Relaxed structures: AlAs

One point defect at a time was put into AlAs: Al-on-As antisite; Al interstitial. The perfect cell has 54 atoms. Its lattice was held, and the atoms relaxed.

A neutral Al-on-As antisite in AlAs (F-43m), 54-atom cell, spin-polarized, relaxed in PBEsol (VASP):
{"group": "F-43m", "cell": {"a": 17.044}, "sites": [["Al", "4a", 0, 0, 0], ["Al", "4c", 0.25, 0.25, 0.25], ["Al", "16e", 0.1636, 0.1636, 0.3364], ["Al", "16e", 0.1666, 0.1666, 0.6666], ["Al", "24f", 0, 0, 0.3334], ["Al", "48h", 0.0003, 0.1667, 0.8333], ["As", "16e", 0.0833, 0.0833, 0.5833], ["As", "16e", 0.0833, 0.0833, 0.9167], ["As", "24g", 0.0834, 0.25, 0.75], ["As", "48h", 0.0825, 0.0825, 0.2495]]}

A neutral Al interstitial in AlAs (F-43m), 54-atom cell, spin-polarized, relaxed in PBEsol (VASP):
{"group": "F-43m", "cell": {"a": 17.044}, "sites": [["Al", "4c", 0.25, 0.25, 0.25], ["Al", "4d", 0.25, 0.25, 0.75], ["Al", "16e", 0.0788, 0.0788, 0.4212], ["Al", "16e", 0.0832, 0.0832, 0.0832], ["Al", "24g", 0.0799, 0.25, 0.25], ["Al", "48h", 0.0837, 0.0837, 0.75], ["As", "4a", 0, 0, 0], ["As", "16e", 0.1632, 0.1632, 0.3368], ["As", "16e", 0.1668, 0.1668, 0.6668], ["As", "24f", 0, 0, 0.3319], ["As", "48h", 0.0005, 0.1662, 0.8338]]}
